Relaxed structures: HfTiNi2Si2

In HfTiNi2Si2, a fraction x of the Hf atoms was replaced by Zr. Every composition used one cell of 12 atoms with 2 of these sites, and the atoms and the lattice relaxed.

HfTiNi2Si2 (started in Amm2), relaxed in optPBE-vdW (VASP):
{"group": "Pm", "cell": {"a": 3.486, "b": 3.761, "c": 7.0, "beta": 104.41}, "sites": [["Hf", "1a", 0.1008, 0, 0.2017], ["Ni", "1a", 0.41, 0, 0.8198], ["Ni", "1b", 0.5411, 0.5, 0.0825], ["Si", "1a", 0.7695, 0, 0.539], ["Si", "1b", 0.2637, 0.5, 0.5274], ["Ti", "1b", 0.9148, 0.5, 0.8296]]}

HfZrTi2Ni4Si4 (Cm), relaxed in optPBE-vdW (VASP):
{"group": "Cm", "cell": {"a": 7.063, "b": 7.429, "c": 7.06, "beta": 104.49}, "sites": [["Hf", "2a", 0.4487, 0, 0.793], ["Ni", "2a", 0.2969, 0.5, 0.1898], ["Ni", "2a", 0.2986, 0, 0.1932], ["Ni", "4b", 0.2306, 0.2493, 0.9225], ["Si", "2a", 0.1148, 0, 0.4589], ["Si", "2a", 0.1148, 0.5, 0.4593], ["Si", "4b", 0.3669, 0.2501, 0.4671], ["Ti", "4b", 0.0417, 0.2505, 0.1671], ["Zr", "2a", 0.4478, 0.5, 0.7923]]}

ZrTiNi2Si2 (Amm2), relaxed in r2SCAN (VASP) (doubtful: two programs disagree under PBEsol):
{"group": "Amm2", "cell": {"a": 3.626, "b": 3.534, "c": 13.765}, "sites": [["Ni", "2a", 0, 0, 0.3968], ["Ni", "2b", 0.5, 0, 0.535], ["Si", "2a", 0, 0, 0.7724], ["Si", "2b", 0.5, 0, 0.2705], ["Ti", "2b", 0.5, 0, 0.9181], ["Zr", "2a", 0, 0, 0.1074]]}

ZrTiNi2Si2 (started in Amm2), relaxed in PBEsol (Quantum ESPRESSO) (doubtful: two programs disagree under PBEsol):
{"group": "Pm", "cell": {"a": 3.506, "b": 3.653, "c": 6.958, "beta": 104.59}, "sites": [["Ni", "1a", 0.4025, 0, 0.805], ["Ni", "1b", 0.5378, 0.5, 0.0754], ["Si", "1a", 0.7712, 0, 0.5424], ["Si", "1b", 0.2674, 0.5, 0.5348], ["Ti", "1b", 0.9172, 0.5, 0.8345], ["Zr", "1a", 0.104, 0, 0.2079]]}

ZrTiNi2Si2 (started in Amm2), relaxed in optPBE-vdW (VASP):
{"group": "Pm", "cell": {"a": 3.551, "b": 3.704, "c": 7.093, "beta": 104.5}, "sites": [["Ni", "1a", 0.4024, 0, 0.8043], ["Ni", "1b", 0.5374, 0.5, 0.0748], ["Si", "1a", 0.7711, 0, 0.5423], ["Si", "1b", 0.2674, 0.5, 0.535], ["Ti", "1b", 0.9169, 0.5, 0.8338], ["Zr", "1a", 0.1049, 0, 0.2099]]}
